Relaxed structures: Zr4CN3

Superlattices of Zr4CN3 and Hf4CN3 were built with (001) interfaces. Each has n planes of Zr and then n of Hf, and n was varied. Indices refer to the conventional cell of the ordered crystal (C2/m). On the cubic axes of the simpler crystal in which C and N aren't told apart, (001) is of the type {311}. Each stands free: its atoms and lattice relaxed, so the two kinds of layer share one in-plane lattice. The two pure crystals are given unstrained, in the same structure.

Zr4CN3 (C2/m), relaxed in optB86b-vdW (VASP):
{"group": "C2/m", "cell": {"a": 10.808, "b": 3.259, "c": 5.645, "beta": 99.97}, "sites": [["C", "2d", 0, 0.5, 0.5], ["N", "2a", 0, 0, 0], ["N", "4i", 0.2486, 0, 0.7519], ["Zr", "4i", 0.1234, 0.5, 0.873], ["Zr", "4i", 0.1242, 0, 0.3758]]}

Zr4CN3 (C2/m), relaxed in vdW-DF-cx (SIESTA):
{"group": "C2/m", "cell": {"a": 10.796, "b": 3.255, "c": 5.638, "beta": 99.98}, "sites": [["C", "2d", 0, 0.5, 0.5], ["N", "2a", 0, 0, 0], ["N", "4i", 0.2487, 0, 0.7518], ["Zr", "4i", 0.1235, 0.5, 0.8729], ["Zr", "4i", 0.1241, 0, 0.3759]]}

Hf2Zr2CN3 (C2/m), 2 + 2 superlattice, relaxed in PBEsol (Quantum ESPRESSO):
{"group": "C2/m", "cell": {"a": 10.683, "b": 3.22, "c": 5.583, "beta": 100.05}, "sites": [["C", "2d", 0, 0.5, 0.5], ["Hf", "4i", 0.1236, 0, 0.3754], ["N", "2a", 0, 0, 0], ["N", "4i", 0.2495, 0.5, 0.2565], ["Zr", "4i", 0.124, 0.5, 0.8739]]}

Hf2Zr2CN3 (C2/m), 2 + 2 superlattice, relaxed in optB86b-vdW (VASP):
{"group": "C2/m", "cell": {"a": 10.735, "b": 3.236, "c": 5.61, "beta": 100.07}, "sites": [["C", "2d", 0, 0.5, 0.5], ["Hf", "4i", 0.1235, 0, 0.3755], ["N", "2a", 0, 0, 0], ["N", "4i", 0.2493, 0.5, 0.2568], ["Zr", "4i", 0.1239, 0.5, 0.8736]]}

Hf2Zr2CN3 (C2/m), 2 + 2 superlattice, relaxed in vdW-DF-cx (SIESTA):
{"group": "C2/m", "cell": {"a": 10.735, "b": 3.235, "c": 5.608, "beta": 100.05}, "sites": [["C", "2d", 0, 0.5, 0.5], ["Hf", "4i", 0.1233, 0, 0.3758], ["N", "2a", 0, 0, 0], ["N", "4i", 0.2495, 0.5, 0.2558], ["Zr", "4i", 0.1239, 0.5, 0.8737]]}

Hf2Zr2CN3 (Cm), 4 + 4 superlattice, relaxed in vdW-DF-cx (SIESTA):
{"group": "Cm", "cell": {"a": 10.732, "b": 3.236, "c": 11.221, "beta": 100.04}, "sites": [["C", "2a", 0.0002, 0.5, 0.2519], ["C", "2a", 0.4998, 0, 0.7481], ["Hf", "2a", 0.1222, 0.5, 0.4362], ["Hf", "2a", 0.1241, 0, 0.6885], ["Hf", "2a", 0.3763, 0, 0.5639], ["Hf", "2a", 0.3777, 0.5, 0.8118], ["N", "2a", 0.0006, 0, 0.5021], ["N", "2a", 0.2464, 0, 0.3806], ["N", "2a", 0.2511, 0.5, 0.6237], ["N", "2a", 0.2512, 0, 0.8717], ["N", "2a", 0.2513, 0.5, 0.1239], ["N", "2a", 0.4992, 0.5, 0.9978], ["Zr", "2a", 0.1236, 0, 0.1878], ["Zr", "2a", 0.1246, 0.5, 0.9362], ["Zr", "2a", 0.3747, 0.5, 0.312], ["Zr", "2a", 0.3769, 0, 0.0636]]}

Hf4CN3 (C2/m), relaxed in optB86b-vdW (VASP):
{"group": "C2/m", "cell": {"a": 10.658, "b": 3.216, "c": 5.569, "beta": 99.96}, "sites": [["C", "2d", 0, 0.5, 0.5], ["Hf", "4i", 0.1231, 0.5, 0.8722], ["Hf", "4i", 0.1237, 0, 0.3764], ["N", "2a", 0, 0, 0], ["N", "4i", 0.249, 0, 0.7526]]}

Hf4CN3 (C2/m), relaxed in vdW-DF-cx (SIESTA):
{"group": "C2/m", "cell": {"a": 10.672, "b": 3.219, "c": 5.576, "beta": 99.96}, "sites": [["C", "2d", 0, 0.5, 0.5], ["Hf", "4i", 0.1231, 0.5, 0.8718], ["Hf", "4i", 0.1234, 0, 0.3765], ["N", "2a", 0, 0, 0], ["N", "4i", 0.249, 0, 0.7526]]}
